Monoclinic Ba2CaMgCd2P2As2 from first principles

Ba2CaMgCd2P2As2 was derived from BaCaCdPAs (Cmc21) by replacing 50% of the Ca by Mg in an ordered pattern.

How was it computed?
The geometry is from r2SCAN (VASP, 520 eV cutoff) under symmetry constraints. Single-point runs followed with the hybrid HSE06 (VASP). Values from PBEsol (VASP) follow a separate relaxation.

Computing times, on virtual CPUs of a shared Intel Xeon server
Method | k-points | One run
r2SCAN (VASP) | 6×4×6 | 4.7 min on 4 CPUs
PBEsol (VASP) | 6×4×6 | 3.8 min on 2 CPUs
r2SCAN+rVV10 (VASP) | 6×4×6 | 13 min on 2 CPUs
MS0 (VASP) | 6×4×6 | 3.7 min on 6 CPUs
HSE06 (VASP) | 3×2×3 | 5.1 min on 6 CPUs
HSEsol (VASP) | 3×2×3 | 4.5 min on 6 CPUs
One run is the wall time to compute the 10-atom cell from scratch, at fixed geometry with those k-points, plus any analysis of its bands, orbitals and charges, which differs between methods.

The formation energy's elemental references include orthorhombic P.

What does the calculation predict?
Property | r2SCAN | HSE06 | PBEsol
Band gap (eV) | 1.12 | 1.36 | 0.73
Formation energy (eV/atom) | −1.005 | n/a | −0.856
Volume per atom (Å³) | 26.38 | n/a | 25.44
Bulk modulus (GPa) | 50 | n/a | 51
Harmonic-mean electron mass (m_e) | n/a | n/a | 0.331

In r2SCAN the gap is indirect; the valence edge is mainly As p and P p.

What is known of its stability?
At 0 K, PBEsol finds no imaginary vibration at the zone centre.

Where are the atoms?
The crystal is monoclinic (Cm). Its primitive cell in JSON:
{"lattice_angstrom": [[4.3299, 0.0, 0.0], [0.0, 0.0458, 6.8862], [2.165, -8.848, -0.0554]], "species": ["P", "P", "Mg", "Ca", "As", "As", "Cd", "Cd", "Ba", "Ba"], "fractional": [[0.1631, 0.0311, 0.6738], [0.8301, 0.5386, 0.3398], [0.0324, 0.8419, 0.9352], [0.9735, 0.332, 0.0529], [0.4478, 0.0294, 0.1045], [0.554, 0.5562, 0.8919], [0.4009, 0.6503, 0.1982], [0.5985, 0.1584, 0.803], [0.1969, 0.5261, 0.6061], [0.8027, 0.0179, 0.3946]]}